Crystal record: Cu2AlGaTe4 (Pc)

Cu2AlGaTe4 was modelled from CuGaTe2 (I-42d) by making a 2 + 2 superlattice of Ga and Al (110) planes.

We optimised the atoms and lattice with plane-wave HSE06 in VASP, keeping the symmetry. For comparison we relaxed it with r2SCAN (VASP) and the machine-learned potential PET-MAD-S 1.6.

Computing times, on virtual CPUs of a shared Intel Xeon server
Method | k-points | One run
HSE06 (VASP) | 2×2×2 | not given
r2SCAN (VASP) | 4×4×3 | not given
SCAN (GPAW) | 4×4×3 | 14 min on 8 CPUs
HSEsol (VASP) | 2×2×2 | not given
PET-MAD-S 1.6 | n/a | under 1 s on 1 CPU
One run is the wall time to compute the 16-atom cell from scratch, at fixed geometry with those k-points, plus any analysis of its bands, orbitals and charges, which differs between methods. Semilocal runs correct the energies, forces and stresses of HSE06 (VASP) and HSEsol (VASP) for a coarse k-mesh, and a single run's time leaves them out.

Spin-orbit coupling is left out of the properties listed below, though the crystal holds Te. The HSE06 k-mesh is coarse, which can put its gap about 0.05 eV off.

The crystal is monoclinic (Pc). Its primitive cell in POSCAR format:
Cu2AlGaTe4
1.0
2.424 -6.9701 0
-7.381 -0.0297 0
0 0 -8.5828
Cu Al Ga Te
4 2 2 8
Direct
0.4995 0.0006 0.7501
0.0002 0.4996 0.2498
0.0002 0.9996 0.0002
0.4995 0.5006 0.4999
0.0002 0.5005 0.7501
0.0002 0.0005 0.4999
0.4997 0.9994 0.2497
0.4997 0.4994 0.0003
0.3774 0.6282 0.7473
0.8782 0.1272 0.2475
0.3715 0.1212 0.9966
0.8733 0.6233 0.498
0.8733 0.1233 0.752
0.3715 0.6212 0.2534
0.3774 0.1282 0.5027
0.8782 0.6272 0.0025

Band gap (eV): HSE06 gives 1.53, r2SCAN gives 0.88
Formation energy (eV/atom): HSE06 gives −0.471, r2SCAN gives −0.390, PET-MAD-S 1.6 gives −0.396
Volume per atom (Å³): HSE06 gives 27.64, r2SCAN gives 27.37, PET-MAD-S 1.6 gives 27.42
Bulk modulus (GPa): PET-MAD-S 1.6 gives 52

In HSE06 the gap is direct in this ordered cell; the valence edge is mainly Te p and Cu d; the conduction edge is mainly Ga s and Te s.

A sample of this composition has been made, with a cell that fits I-42d (Kassaa et al., 2022).

At 0 K, PET-MAD-S 1.6 finds no imaginary vibration at the zone centre.